SrCa2Pt9 (R-3m)

SrCa2Pt9 was built from CaNi3 (R-3m) by replacing 33.3% of the Ca by Sr in an ordered pattern, then replacing Ni by Pt.

Method
The geometry is from PBEsol (Quantum ESPRESSO, 45 Ry cutoff) under symmetry constraints. Single-point runs followed with r2SCAN (VASP). Values from the machine-learned potential MACE-MPA-0 follow a separate relaxation.

Computing times, on virtual CPUs of a shared Intel Xeon server
Method | k-points | One run
PBEsol (Quantum ESPRESSO) | 7×7×7 | 2.6 min on 16 CPUs
r2SCAN (VASP) | 7×7×7 | not given
OFR2 (VASP) | 7×7×7 | not given
MACE-MPA-0 | n/a | under 1 s on 1 CPU
One run is the wall time to compute the 12-atom cell from scratch, at fixed geometry with those k-points, plus any analysis of its bands, orbitals and charges, which differs between methods.

The density of states is a broadened average over interpolated bands, and can be 20% or more from the value at the Fermi level itself.

Structure
The crystal is trigonal, R-3m (No. 166, hexagonal axes), with a = 5.374 Å, c = 26.200 Å. Its sites are Sr 3a (0, 0, 0); Ca 6c (0, 0, 0.1415); Pt 3b (0, 0, 1/2), 6c (0, 0, 0.3322), 18h (0.5013, 0.0027, 0.0845).

Stability
At 0 K, MACE-MPA-0 finds no imaginary vibration in a supercell of 48 atoms.

Properties
Method | Formation energy (eV/atom) | Volume per atom (Å³) | Bulk modulus (GPa) | Density of states within 0.4 eV of E_F (states/eV per atom)
PBEsol | −0.716 | 18.20 | n/a | 0.58
MACE-MPA-0 | −0.749 | 19.03 | 138 | n/a
r2SCAN | n/a | n/a | n/a | 0.53

It has no band gap in PBEsol, and the states at the Fermi level are mainly Pt d.